Crystal record: Nb2V2Au3 (P3m1)

This crystal was built from Nb4Cu3 (P6/mmm) by replacing Cu by Au, then replacing 50% of the Nb by V in an ordered pattern.

How was it computed?
The geometry is from r2SCAN (our DFT code, 500 eV cutoff) under symmetry constraints. Single-point runs followed with PBEsol+SOC (VASP). Values from PBEsol (our DFT code) follow a separate relaxation.

Computing times, on virtual CPUs of a shared AMD EPYC server
Method | k-points | One run
r2SCAN (our DFT code) | 9×9×8 | 2.5 min on 2 CPUs
PBEsol (our DFT code) | 9×9×8 | 2.4 min on 1 CPU
PBEsol+SOC (VASP) | 9×9×8 | not given
r2SCAN (VASP) | 9×9×8 | not given
mTASK (VASP) | 9×9×8 | not given
One run is the wall time to compute the 7-atom cell from scratch, at fixed geometry with those k-points, plus any analysis of its bands, orbitals and charges, which differs between methods.

r2SCAN tends to overstate a metal's moments. The density of states is a broadened average over interpolated bands, and can be 20% or more from the value at the Fermi level itself. Bulk Nb2V2Au3 was computed with parallel spins. At its relaxed geometry under PBEsol, the lower of two antiparallel starts ends about 45 meV per magnetic atom lower, so the moment, gap and stability given are not the ground state's. That test may not hold for r2SCAN, which finds much larger moments.

Where are the atoms?
The crystal is trigonal (P3m1). Its primitive cell in extended XYZ format, in Å:
7
Lattice="5.2858 0 0 -2.6429 4.5777 0 0 0 4.9565" pbc="T T T"
Au 0 4.576 2.47
Au 1.32 2.29 2.47
Au -1.32 2.29 2.47
V 0 3.052 0.003
V 0 0 1.117
Nb 2.643 1.526 0.017
Nb 0 0 3.845

What does the calculation predict?
Property | Method and value
Formation energy (eV/atom) | PBEsol gives 0.143
Spin moment per atom (μB) | PBEsol gives 0.10, PBEsol+SOC gives 0.18
Volume per atom (Å³) | PBEsol gives 16.46
Bulk modulus (GPa) | PBEsol gives 170
Density of states within 0.4 eV of E_F (states/eV per atom) | PBEsol gives 1.11, PBEsol+SOC gives 1.13

The hybrid HSE06 in our DFT code has no result, as its electronic state failed the program's own checks. The hybrid HISS in our DFT code has no result, as its electronic state failed the program's own checks.

What is known of its stability?
At 0 K, r2SCAN finds no imaginary vibration at the zone centre. In r2SCAN it is unstable against its elements.